Mn4NO (I41md)

Mn4NO was derived from Ti4NO (I41md) by replacing Ti by Mn.

PBEsol: plane-wave DFT (our DFT code), gave the structure
HSE06: hybrid DFT (our DFT code), at the PBEsol geometry
PET-OMat-S: machine-learned potential, relaxed for itself

Computing times, on virtual CPUs of a shared AMD EPYC server
Method | k-points | One run
PBEsol (our DFT code) | 7×7×7 | 98 s on 1 CPU
r2SCAN (VASP) | 7×7×7 | not given
HSE06 (our DFT code) | 7×7×7 | 2.4 min on 16 CPUs
PET-OMat-S | n/a | under 1 s on 1 CPU
One run is the wall time to compute the 12-atom cell from scratch, at fixed geometry with those k-points, plus any analysis of its bands, orbitals and charges, which differs between methods.

The formation energy's elemental references include antiferromagnetic fcc Mn. HSE06 tends to make a metal's bands too wide and its moments too large, so a GGA is often nearer to measurement. The density of states is a broadened average over interpolated bands, and can be 20% or more from the value at the Fermi level itself. Bulk Mn4NO was computed with parallel spins. At its relaxed geometry under PBEsol, the lower of two antiparallel starts ends about 80 meV per magnetic atom lower, so the moment, gap and stability given are not the ground state's.

The crystal is tetragonal (I41md). Its primitive cell in fractional coordinates:
a, b, c = 5.395, 5.395, 5.395 Å; α, β, γ = 107.26°, 107.26°, 113.99°
N 0.9979 0.9979 0
N 0.7479 0.2479 0.5
O 0.4577 0.4577 0
O 0.2077 0.7077 0.5
Mn 0.9921 0.7752 0.2169
Mn 0.5252 0.8084 0.2831
Mn 0.5584 0.7752 0.7831
Mn 0.5252 0.2421 0.7169
Mn 0.4496 0.2379 0.2117
Mn 0.9879 0.2762 0.2883
Mn 0.0262 0.2379 0.7883
Mn 0.9879 0.6996 0.7117

Formation energy (eV/atom): PBEsol gives −0.390
Spin moment per atom (μB): PBEsol gives 1.37, HSE06 gives 2.44
Volume per atom (Å³): PBEsol gives 10.03, PET-OMat-S gives 14.54
Density of states within 0.4 eV of E_F (states/eV per atom): PBEsol gives 0.96, HSE06 gives 0.33

It has no band gap in PBEsol, and the states at the Fermi level are mainly Mn d. It has none in HSE06 either. In GPAW, PBEsol gives a formation energy of −0.308 eV/atom. VdW-DF2 in the program VASP has no result, as it relaxes the crystal to another structure. PBEsol+DMFT in the program w2dynamics has no result, as it moved more charge than its fixed density allows.

At 0 K, PBEsol finds it unstable in this magnetic order.